Relaxed structures: Hf4InC2As

In Hf4InC2As, every In atom was replaced by Mg, Al or Pb. Each began in the structure of Hf4InC2As, and the atoms and the lattice relaxed within its symmetry.

Hf4MgC2As (P-6m2), relaxed in PBEsol (VASP):
{"group": "P-6m2", "cell": {"a": 3.309, "c": 14.088}, "sites": [["As", "1b", 0, 0, 0.5], ["C", "2h", "1/3", "2/3", 0.2735], ["Hf", "2g", 0, 0, 0.1879], ["Hf", "2i", "2/3", "1/3", 0.3613], ["Mg", "1e", "2/3", "1/3", 0]]}

Hf4PbC2As (P-6m2), relaxed in PBEsol (VASP):
{"group": "P-6m2", "cell": {"a": 3.362, "c": 13.469}, "sites": [["As", "1b", 0, 0, 0.5], ["C", "2h", "1/3", "2/3", 0.2684], ["Hf", "2g", 0, 0, 0.181], ["Hf", "2i", "2/3", "1/3", 0.3601], ["Pb", "1e", "2/3", "1/3", 0]]}

Hf4AlC2As (P-6m2), held on the lattice of Hf4InC2As, relaxed in r2SCAN (VASP):
{"group": "P-6m2", "cell": {"a": 3.364, "c": 13.61}, "sites": [["Al", "1e", "2/3", "1/3", 0], ["As", "1b", 0, 0, 0.5], ["C", "2h", "1/3", "2/3", 0.2655], ["Hf", "2g", 0, 0, 0.1743], ["Hf", "2i", "2/3", "1/3", 0.3567]]}

Hf4AlC2As (P-6m2), held on the lattice of Hf4InC2As, relaxed in PBEsol (VASP):
{"group": "P-6m2", "cell": {"a": 3.328, "c": 13.62}, "sites": [["Al", "1e", "2/3", "1/3", 0], ["As", "1b", 0, 0, 0.5], ["C", "2h", "1/3", "2/3", 0.2641], ["Hf", "2g", 0, 0, 0.174], ["Hf", "2i", "2/3", "1/3", 0.3551]]}
